Relaxed structures: AlP

A uniaxial stress strained AlP along [001]. Positive strain is tensile. The atoms and the rest of the lattice relaxed, so that the only stress is the imposed one.

AlP (P42/mnm), -3% uniaxial strain along [001], relaxed in r2SCAN (VASP):
{"group": "P4_2/mnm", "cell": {"a": 6.696, "c": 3.776}, "sites": [["Al", "4f", 0.1717, 0.1717, 0], ["P", "4g", 0.184, 0.816, 0]]}

AlP (P42/mnm), -3% uniaxial strain along [001], relaxed in PBEsol (VASP):
{"group": "P4_2/mnm", "cell": {"a": 6.704, "c": 3.777}, "sites": [["Al", "4f", 0.172, 0.172, 0], ["P", "4g", 0.1834, 0.8166, 0]]}

AlP (P42/mnm), -1.5% uniaxial strain along [001], relaxed in r2SCAN (VASP):
{"group": "P4_2/mnm", "cell": {"a": 6.666, "c": 3.835}, "sites": [["Al", "4f", 0.1718, 0.1718, 0], ["P", "4g", 0.1856, 0.8144, 0]]}

AlP (P42/mnm), -1.5% uniaxial strain along [001], relaxed in PBEsol (VASP):
{"group": "P4_2/mnm", "cell": {"a": 6.671, "c": 3.836}, "sites": [["Al", "4f", 0.1722, 0.1722, 0], ["P", "4g", 0.1851, 0.8149, 0]]}

AlP (P42/mnm), +1.5% uniaxial strain along [001], relaxed in r2SCAN (VASP):
{"group": "P4_2/mnm", "cell": {"a": 6.603, "c": 3.951}, "sites": [["Al", "4f", 0.1721, 0.1721, 0], ["P", "4g", 0.1889, 0.8111, 0]]}

AlP (P42/mnm), +1.5% uniaxial strain along [001], relaxed in PBEsol (VASP):
{"group": "P4_2/mnm", "cell": {"a": 6.603, "c": 3.952}, "sites": [["Al", "4f", 0.1725, 0.1725, 0], ["P", "4g", 0.1887, 0.8113, 0]]}

AlP (P42/mnm), +3% uniaxial strain along [001], relaxed in r2SCAN (VASP):
{"group": "P4_2/mnm", "cell": {"a": 6.571, "c": 4.01}, "sites": [["Al", "4f", 0.1722, 0.1722, 0], ["P", "4g", 0.1905, 0.8095, 0]]}

AlP (P42/mnm), +3% uniaxial strain along [001], relaxed in PBEsol (VASP):
{"group": "P4_2/mnm", "cell": {"a": 6.568, "c": 4.011}, "sites": [["Al", "4f", 0.1726, 0.1726, 0], ["P", "4g", 0.1905, 0.8095, 0]]}

AlP (P42/mnm), +3% uniaxial strain along [001], other dimensions held, relaxed in r2SCAN (VASP):
{"group": "P4_2/mnm", "cell": {"a": 6.634, "c": 4.01}, "sites": [["Al", "4f", 0.1723, 0.1723, 0], ["P", "4g", 0.1892, 0.8108, 0]]}

AlP (P42/mnm), +3% uniaxial strain along [001], other dimensions held, relaxed in PBEsol (VASP):
{"group": "P4_2/mnm", "cell": {"a": 6.637, "c": 4.011}, "sites": [["Al", "4f", 0.1727, 0.1727, 0], ["P", "4g", 0.189, 0.811, 0]]}
